Monoclinic SnGe5Se6 from first principles

SnGe5Se6 was derived from SnGe5Te6 (P2/m; itself made from GeTe by substitution) by replacing Te by Se.

r2SCAN: meta-GGA DFT (VASP), gave the structure
PBEsol: plane-wave DFT (VASP), relaxed for itself
PET-OMat-S: machine-learned potential, relaxed for itself

Computing times, on virtual CPUs of a shared AMD EPYC server
Method | k-points | One run
r2SCAN (VASP) | 3×6×2 | not given
r2SCAN (GPAW) | 3×6×2 | 3.4 min on 6 CPUs
PBEsol (VASP) | 3×6×2 | not given
mBJ (VASP) | 3×6×2 | not given
HSE06 (VASP) | 2×3×1 | not given
PET-OMat-S | n/a | under 1 s on 1 CPU
One run is the wall time to compute the 12-atom cell from scratch, at fixed geometry with those k-points, plus any analysis of its bands, orbitals and charges, which differs between methods.

A machine-learned potential finds that this structure, once disturbed, distorts and gains at least 19 meV per atom.

The crystal is monoclinic (P2/m). Its primitive cell in fractional coordinates:
a, b, c = 6.982, 4.016, 9.849 Å; α, β, γ = 90°, 90.11°, 90°
Ge 0.6644 0 0.6639
Ge 0.3356 0 0.3361
Ge 0.5 0.5 0
Ge 0.1699 0.5 0.6607
Ge 0.8301 0.5 0.3393
Sn 0 0 0
Se 0.6574 0 0.172
Se 0.3426 0 0.828
Se 0.5 0.5 0.5
Se 0 0 0.5
Se 0.1763 0.5 0.1769
Se 0.8237 0.5 0.8231

Sn has 6 Se at 2.93 Å; Ge has 6 Se at 2.77 to 2.90 Å.

Method | Formation energy (eV/atom) | Volume per atom (Å³) | Bulk modulus (GPa)
r2SCAN | −0.173 | 23.01 | n/a
PBEsol | −0.263 | 22.29 | n/a
PET-OMat-S | −0.236 | 23.60 | 54

It has no band gap in r2SCAN. mBEEF in the program VASP has no result, as its relaxation didn't settle in 14 steps.

At 0 K, PET-OMat-S finds it unstable, with imaginary vibration at the zone centre (down to 107i cm⁻¹).